Trigonal LaPtI from first principles

The starting structure is a calculated one from the Alexandria database (agm002374469).

We optimised the atoms and lattice with plane-wave HSE06+D3 in VASP, keeping the symmetry. We then ran MGGAC (VASP) on the result. For comparison we relaxed it with r2SCAN+D3(BJ) (our DFT code) and the machine-learned potential MACE-MPA-0+D3(BJ).

Computing times, on virtual CPUs of a shared AMD EPYC server
Method | k-points | One run
HSE06+D3 (VASP) | 3×3×1 | not given
r2SCAN+D3(BJ) (our DFT code) | 7×7×2 | 29 s on 1 CPU
MGGAC (VASP) | 7×7×2 | not given
M06-SX (VASP) | 4×4×1 | not given
MACE-MPA-0+D3(BJ) | n/a | under 1 s on 1 CPU
One run is the wall time to compute the 6-atom cell from scratch, at fixed geometry with those k-points, plus any analysis of its bands, orbitals and charges, which differs between methods. Semilocal runs correct the energies, forces and stresses of HSE06+D3 (VASP) for a coarse k-mesh, and a single run's time leaves them out.

Spin-orbit coupling is left out of the properties listed below, though the crystal holds I and Pt. The formation energy's elemental references include the I2 molecule. HSE06+D3 (VASP): In tests on layered crystals, this functional mostly had a layer's own lattice within 1%, but put the layers 2 to 3% too far apart. MGGAC is a meta-GGA whose exchange comes from a model hole and depends on the kinetic energy density alone. The HSE06+D3 k-mesh is coarse, which can put its gap about 0.1 eV off.

The crystal is trigonal (P-3m1). Its primitive cell in extended XYZ format, in Å:
6
Lattice="-2.1984 3.8077 0 -2.1984 -3.8077 0 0 0 11.7128" pbc="T T T"
I -2.198 -1.269 7.611
I -2.198 1.269 4.102
La 0 0 1.969
La 0 0 9.744
Pt -2.198 -1.269 0.446
Pt -2.198 1.269 11.267

Band gap (eV): HSE06+D3 gives 1.38, r2SCAN+D3(BJ) gives 1.24, MGGAC gives 1.16
Formation energy (eV/atom): r2SCAN+D3(BJ) gives −1.575, MACE-MPA-0+D3(BJ) gives −1.419
Volume per atom (Å³): HSE06+D3 gives 32.68, r2SCAN+D3(BJ) gives 32.43, MACE-MPA-0+D3(BJ) gives 31.96
Bulk modulus (GPa): MACE-MPA-0+D3(BJ) gives 26
Harmonic-mean electron mass (m_e): r2SCAN+D3(BJ) gives 1.314, MGGAC gives 1.555
Harmonic-mean hole mass (m_e): r2SCAN+D3(BJ) gives 0.68

In HSE06+D3 the gap is indirect. LDA in the program GPAW has no result, as it didn't converge within the allowed steps. SCAN in the program GPAW has no result, as it didn't converge within the allowed steps.

At 0 K, HSE06+D3 finds no imaginary vibration at the zone centre.